Monoclinic NiVO4 from first principles

This crystal was built from FeVO4 (P2/c) by replacing Fe by Ni.

How was it computed?
r2SCAN: meta-GGA DFT (VASP), gave the structure
PBEsol: plane-wave DFT (VASP), relaxed for itself
SevenNet-l3i5: machine-learned potential, relaxed for itself

Computing times, on virtual CPUs of a shared Intel Xeon server
Method | k-points | One run
r2SCAN (VASP) | 7×6×6 | not given
PBEsol (VASP) | 7×6×6 | not given
HLE17 (VASP) | 7×6×6 | not given
HSE06 (VASP) | 4×3×4 | not given
SevenNet-l3i5 | n/a | 1.3 s on 1 CPU
PBEsol+DMFT (w2dynamics) | 8×8×6 | 17 min on 8 CPUs
One run is the wall time to compute the 12-atom cell from scratch, at fixed geometry with those k-points, plus any analysis of its bands, orbitals and charges, which differs between methods. DMFT's k-points and times are for primitive cells, which can have fewer atoms, and one run covers its bands and all the iterations of its loop.

r2SCAN tends to overstate a metal's moments. r2SCAN often misses the gap of magnetic compounds like this one. The density of states is a broadened average over interpolated bands, and can be 20% or more from the value at the Fermi level itself. The spins were started parallel, and another order may lie lower.

What does the calculation predict?
Property | r2SCAN | PBEsol | SevenNet-l3i5
Formation energy (eV/atom) | −1.856 | −1.678 | n/a
Spin moment per atom (μB) | 0.17 | 0.16 | n/a
Volume per atom (Å³) | 9.25 | 9.09 | 10.18
Bulk modulus (GPa) | n/a | n/a | 115
Density of states within 0.4 eV of E_F (states/eV per atom) | 0.31 | 0.44 | n/a

It has no band gap in r2SCAN, and the states at the Fermi level are mainly O p and Ni d. Dynamical mean-field theory (PBEsol+DMFT in w2dynamics; U = 8.9 eV and J = 0.93 eV on Ni d; U = 5.8 eV and J = 0.64 eV on V d; a static U of 8 eV on O p) describes the paramagnet at 600 K. Such results depend on U and J, and some true Mott insulators stay metals. The paramagnet is a metal whose quasiparticles are damped, so its mass enhancement is rough. It has a mass enhancement of 2.7 and unscreened d moments of up to 0.8 μB.

What is known of its stability?
At 0 K, SevenNet-l3i5 finds no imaginary vibration in a supercell of 48 atoms.

Where are the atoms?
The crystal is monoclinic (P2/c). Its primitive cell in POSCAR format:
NiVO4
1.0
4.3121 0 0.0483
0 5.3771 0
0.0132 0 4.7892
O V Ni
8 2 2
Direct
0.2373 0.1176 0.0906
0.7627 0.8824 0.9094
0.7627 0.1176 0.4094
0.2373 0.8824 0.5906
0.2728 0.3849 0.574
0.7272 0.6151 0.426
0.7272 0.3849 0.926
0.2728 0.6151 0.074
0.5 0.6718 0.75
0.5 0.3282 0.25
0 0.149 0.75
0 0.851 0.25